Relaxed structures: Al4NP3

Biaxial strain was applied to Al4NP3 in the (001) plane. Positive strain is tensile. Indices refer to the conventional cell of the ordered crystal (Amm2). The atoms and the rest of the lattice relaxed, so that the only stress is the imposed one.

Al4NP3 (Amm2), relaxed in PBEsol (Quantum ESPRESSO):
{"group": "Amm2", "cell": {"a": 3.66, "b": 7.384, "c": 10.354}, "sites": [["Al", "2b", 0.5, 0, 0.0249], ["Al", "2b", 0.5, 0, 0.4985], ["Al", "4d", 0, 0.2184, 0.236], ["N", "2a", 0, 0, 0.1267], ["P", "2a", 0, 0, 0.6305], ["P", "4e", 0.5, 0.2457, 0.8737]]}

Al4NP3 (Amm2), -0.75% biaxial strain in the (001) plane, relaxed in PBEsol (Quantum ESPRESSO):
{"group": "Amm2", "cell": {"a": 3.632, "b": 7.329, "c": 10.44}, "sites": [["Al", "2b", 0.5, 0, 0.0257], ["Al", "2b", 0.5, 0, 0.4975], ["Al", "4d", 0, 0.219, 0.2363], ["N", "2a", 0, 0, 0.1271], ["P", "2a", 0, 0, 0.6296], ["P", "4e", 0.5, 0.2445, 0.8737]]}

Al4NP3 (Amm2), -0.75% biaxial strain in the (001) plane, relaxed in r2SCAN (VASP):
{"group": "Amm2", "cell": {"a": 3.642, "b": 7.322, "c": 10.444}, "sites": [["Al", "2b", 0.5, 0, 0.0242], ["Al", "2b", 0.5, 0, 0.4983], ["Al", "4d", 0, 0.2195, 0.2367], ["N", "2a", 0, 0, 0.1278], ["P", "2a", 0, 0, 0.6289], ["P", "4e", 0.5, 0.2459, 0.8737]]}

Al4NP3 (Amm2), +0.75% biaxial strain in the (001) plane, relaxed in PBEsol (Quantum ESPRESSO):
{"group": "Amm2", "cell": {"a": 3.687, "b": 7.439, "c": 10.26}, "sites": [["Al", "2b", 0.5, 0, 0.0242], ["Al", "2b", 0.5, 0, 0.4996], ["Al", "4d", 0, 0.2178, 0.2357], ["N", "2a", 0, 0, 0.1263], ["P", "2a", 0, 0, 0.6313], ["P", "4e", 0.5, 0.2468, 0.8735]]}

Al4NP3 (Amm2), +0.75% biaxial strain in the (001) plane, relaxed in r2SCAN (VASP):
{"group": "Amm2", "cell": {"a": 3.697, "b": 7.433, "c": 10.284}, "sites": [["Al", "2b", 0.5, 0, 0.0229], ["Al", "2b", 0.5, 0, 0.5], ["Al", "4d", 0, 0.2185, 0.2362], ["N", "2a", 0, 0, 0.1274], ["P", "2a", 0, 0, 0.6303], ["P", "4e", 0.5, 0.2479, 0.8735]]}

Al4NP3 (Amm2), +1.5% biaxial strain in the (001) plane, relaxed in PBEsol (Quantum ESPRESSO):
{"group": "Amm2", "cell": {"a": 3.715, "b": 7.495, "c": 10.171}, "sites": [["Al", "2b", 0.5, 0, 0.0236], ["Al", "2b", 0.5, 0, 0.5006], ["Al", "4d", 0, 0.2173, 0.2354], ["N", "2a", 0, 0, 0.126], ["P", "2a", 0, 0, 0.6321], ["P", "4e", 0.5, 0.2478, 0.8734]]}

Al4NP3 (Amm2), +1.5% biaxial strain in the (001) plane, relaxed in r2SCAN (VASP):
{"group": "Amm2", "cell": {"a": 3.724, "b": 7.488, "c": 10.199}, "sites": [["Al", "2b", 0.5, 0, 0.0224], ["Al", "2b", 0.5, 0, 0.5007], ["Al", "4d", 0, 0.218, 0.2359], ["N", "2a", 0, 0, 0.1272], ["P", "2a", 0, 0, 0.631], ["P", "4e", 0.5, 0.2487, 0.8734]]}

Al4NP3 (Amm2), +1.5% biaxial strain in the (001) plane, other dimensions held, relaxed in PBEsol (Quantum ESPRESSO):
{"group": "Amm2", "cell": {"a": 3.715, "b": 7.495, "c": 10.354}, "sites": [["Al", "2b", 0.5, 0, 0.0236], ["Al", "2b", 0.5, 0, 0.4998], ["Al", "4d", 0, 0.218, 0.2359], ["N", "2a", 0, 0, 0.127], ["P", "2a", 0, 0, 0.6308], ["P", "4e", 0.5, 0.2476, 0.8735]]}

Al4NP3 (Amm2), +1.5% biaxial strain in the (001) plane, other dimensions held, relaxed in r2SCAN (VASP):
{"group": "Amm2", "cell": {"a": 3.724, "b": 7.488, "c": 10.366}, "sites": [["Al", "2b", 0.5, 0, 0.0222], ["Al", "2b", 0.5, 0, 0.5003], ["Al", "4d", 0, 0.2185, 0.2363], ["N", "2a", 0, 0, 0.1279], ["P", "2a", 0, 0, 0.6301], ["P", "4e", 0.5, 0.2488, 0.8735]]}
